Computed properties of Cs2SiH6 (P-3m1)

The starting structure is a calculated one from the Alexandria database (agm003492995).

How was it computed?
Our DFT code relaxed the cell in HSE06, with our DFT code's soft PAW datasets, plane waves to 420 eV, Gaussian smearing of 0.02 eV. That geometry also served for the hybrid HISS+SOC (our DFT code). A copy was also relaxed with r2SCAN (our DFT code).

Computing times, on virtual CPUs of a shared Intel Xeon server
Method | k-points | One run
HSE06 (our DFT code) | 6×6×6 | 42 s on 2 CPUs
HSE06 (VASP) | 3×3×3 | not given
r2SCAN (our DFT code) | 6×6×6 | 33 s on 1 CPU
SCAN (VASP) | 6×6×6 | not given
HISS+SOC (our DFT code) | 3×3×3 | 2.5 min on 1 CPU
One run is the wall time to compute the 9-atom cell from scratch, at fixed geometry with those k-points, plus any analysis of its bands, orbitals and charges, which differs between methods. Semilocal runs correct the energies, forces and stresses of HSE06 (VASP) and HISS+SOC (our DFT code) for a coarse k-mesh, and a single run's time leaves them out.

HISS is a doubly range-separated hybrid on PBE, with exact exchange only at middle range.

Where are the atoms?
data_Cs2SiH6
_symmetry_space_group_name_H-M 'P-3m1'
_symmetry_Int_Tables_number 164
_cell_length_a 5.826
_cell_length_b 5.826
_cell_length_c 5.085
_cell_angle_alpha 90
_cell_angle_beta 90
_cell_angle_gamma 120
loop_
_atom_site_label
_atom_site_fract_x
_atom_site_fract_y
_atom_site_fract_z
H1 0.263 0.1315 0.1795
Si1 0 0 0
Cs1 0.3333 0.6667 0.2647

Si has 6 H at 1.61 Å.

What does the calculation predict?
Band gap (eV): HSE06 gives 3.20, r2SCAN gives 2.77, HISS+SOC gives 3.64
Formation energy (eV/atom): HSE06 gives −0.203, r2SCAN gives −0.261
Volume per atom (Å³): HSE06 gives 16.61, r2SCAN gives 16.07
Harmonic-mean electron mass (m_e): r2SCAN gives 0.411, HISS+SOC gives 0.408
Harmonic-mean hole mass (m_e): r2SCAN gives 1.46, HISS+SOC gives 1.50

In HSE06 the gap is indirect; the conduction edge is mainly Si s and Cs s. LDA in the program VASP disagrees on the band gap, giving 1.74 eV.

What is known of its stability?
At 0 K, PBEsol in our DFT code finds no imaginary vibration at the zone centre.